Crystal record: Ag4IrPtNi2Al8 (Fmm2)

This crystal was built from Ru2PtNiAl4 (Pmm2; itself made from NiAl by substitution) by replacing 50% of the Pt by Ir in an ordered pattern, then replacing Ru by Ag.

Method
The geometry is from r2SCAN (VASP, 450 eV cutoff) under symmetry constraints. Values from PBEsol (VASP) and the machine-learned potential MACE-MPA-0 follow a separate relaxation.

Computing times, on virtual CPUs of a shared Intel Xeon server
Method | k-points | One run
r2SCAN (VASP) | 6×6×6 | 3.8 min on 8 CPUs
PBEsol (VASP) | 6×6×6 | 2.2 min on 4 CPUs
MACE-MPA-0 | n/a | under 1 s on 1 CPU
One run is the wall time to compute the 16-atom cell from scratch, at fixed geometry with those k-points, plus any analysis of its bands, orbitals and charges, which differs between methods.

The cell's proportions changed by 28% as it relaxed. A machine-learned potential finds that this structure, once disturbed, distorts and gains at least 17 meV per atom. The properties listed below are for a state with no moment on Ni. Optical values are for the mean permittivity over polarisations, from direct transitions, broadened by 0.1 eV or more, and lack excitons, local fields and phonons. They have a k-mesh of their own (8×8×8), which can leave them a few per cent off. Free electrons have Gaussian fillings of 0.2 eV here, and an assumed damping of 0.1 eV. In tests on known metals, the reflectance of orange or red light was typically 5 points off, but up to 30 in coloured ones such as copper and gold. In tests on known crystals, the index and extinction at 193 nm were typically 0.1 off, and at times 0.6.

Structure
data_Ag4IrPtNi2Al8
_symmetry_space_group_name_H-M 'Fmm2'
_symmetry_Int_Tables_number 42
_cell_length_a 5.578
_cell_length_b 8.579
_cell_length_c 20.065
_cell_angle_alpha 90
_cell_angle_beta 90
_cell_angle_gamma 90
loop_
_atom_site_label
_atom_site_fract_x
_atom_site_fract_y
_atom_site_fract_z
Al1 0.2503 0 0.2505
Al2 0.25 0.25 0.3636
Al3 0.2464 0 0.4705
Al4 0.25 0.25 0.1578
Ni1 0 0.247 0.2596
Ag1 0 0.2406 0.0236
Ag2 0 0 0.6069
Ag3 0 0 0.1213
Ir1 0 0 0.3609
Pt1 0 0 0.8596

Properties
Property | r2SCAN | PBEsol | MACE-MPA-0
Formation energy (eV/atom) | −0.420 | −0.427 | −0.401
Volume per atom (Å³) | 15.00 | 14.67 | 15.16
Reflectance at 589 nm (%) | 54.5 | 56.0 | n/a
Refractive index at 589 nm | 2.92 | 2.97 | n/a
Extinction coefficient at 193 nm | 1.83 | 1.89 | n/a

It has no band gap in r2SCAN.

Stability
At 0 K, MACE-MPA-0 finds it unstable against strain.